Relaxed structures: Ga3PAs2

The P and As atoms of Ga3PAs2 were arranged in different patterns on the sites that they share. All patterns used one cell of 12 atoms with 6 of these sites, and the atoms and the lattice relaxed.

Ga3PAs2 (P3m1), P3m1 order with 33% unlike pairs, relaxed in PBEsol (VASP):
{"group": "P3m1", "cell": {"a": 3.936, "c": 19.473}, "sites": [["As", "1b", "1/3", "2/3", 0.7915], ["As", "1c", "2/3", "1/3", 0.2914], ["As", "1c", "2/3", "1/3", 0.6217], ["As", "1c", "2/3", "1/3", 0.9611], ["Ga", "1b", "1/3", "2/3", 0.0051], ["Ga", "1b", "1/3", "2/3", 0.3354], ["Ga", "1b", "1/3", "2/3", 0.6655], ["Ga", "1c", "2/3", "1/3", 0.1652], ["Ga", "1c", "2/3", "1/3", 0.4955], ["Ga", "1c", "2/3", "1/3", 0.8352], ["P", "1b", "1/3", "2/3", 0.1267], ["P", "1b", "1/3", "2/3", 0.4569]]}

Ga3PAs2 (P3m1), P3m1 order with 17% unlike pairs, relaxed in PBEsol (VASP):
{"group": "P3m1", "cell": {"a": 3.936, "c": 19.474}, "sites": [["As", "1b", "1/3", "2/3", 0.1293], ["As", "1b", "1/3", "2/3", 0.7899], ["As", "1c", "2/3", "1/3", 0.6202], ["As", "1c", "2/3", "1/3", 0.9596], ["Ga", "1b", "1/3", "2/3", 0.0034], ["Ga", "1b", "1/3", "2/3", 0.3336], ["Ga", "1b", "1/3", "2/3", 0.6639], ["Ga", "1c", "2/3", "1/3", 0.1733], ["Ga", "1c", "2/3", "1/3", 0.494], ["Ga", "1c", "2/3", "1/3", 0.8336], ["P", "1b", "1/3", "2/3", 0.4554], ["P", "1c", "2/3", "1/3", 0.2948]]}
